Relaxed structures: InGaS3

In InGaS3, a fraction x of the Ga atoms was replaced by Al. Every composition used one cell of 10 atoms with 2 of these sites, and the atoms and the lattice relaxed.

InGaS3 (R32), relaxed in PBE+D3 (GPAW):
{"group": "R32", "cell": {"a": 6.409, "c": 17.155}, "sites": [["Ga", "6c", 0, 0, 0.3958], ["In", "6c", 0, 0, 0.105], ["S", "9d", 0, 0.3165, 0], ["S", "9e", 0, 0.7154, 0.5]]}

In2AlGaS6 (R3), relaxed in PBE+D3 (GPAW):
{"group": "R3", "cell": {"a": 6.375, "c": 17.059}, "sites": [["Al", "3a", 0, 0, 0.4003], ["Ga", "3a", 0, 0, 0.6068], ["In", "3a", 0, 0, 0.1033], ["In", "3a", 0, 0, 0.8949], ["S", "9b", 0.0002, 0.7174, 0.4986], ["S", "9b", 0.0082, 0.3502, 0.6663]]}

In2AlGaS6 (R3), relaxed in LDA (CP2K):
{"group": "R3", "cell": {"a": 6.304, "c": 16.824}, "sites": [["Al", "3a", 0, 0, 0.6005], ["Ga", "3a", 0, 0, 0.3923], ["In", "3a", 0, 0, 0.106], ["In", "3a", 0, 0, 0.8963], ["S", "9b", 0.0006, 0.7195, 0.5011], ["S", "9b", 0.0174, 0.3434, 0.6672]]}

InAlS3 (R32), relaxed in PBE+D3 (GPAW):
{"group": "R32", "cell": {"a": 6.343, "c": 16.966}, "sites": [["Al", "6c", 0, 0, 0.3984], ["In", "6c", 0, 0, 0.1031], ["S", "9d", 0, 0.3252, 0], ["S", "9e", 0, 0.719, 0.5]]}

InAlS3 (R32), relaxed in LDA (CP2K):
{"group": "R32", "cell": {"a": 6.282, "c": 16.754}, "sites": [["Al", "6c", 0, 0, 0.3976], ["In", "6c", 0, 0, 0.1037], ["S", "9d", 0, 0.3231, 0], ["S", "9e", 0, 0.7205, 0.5]]}
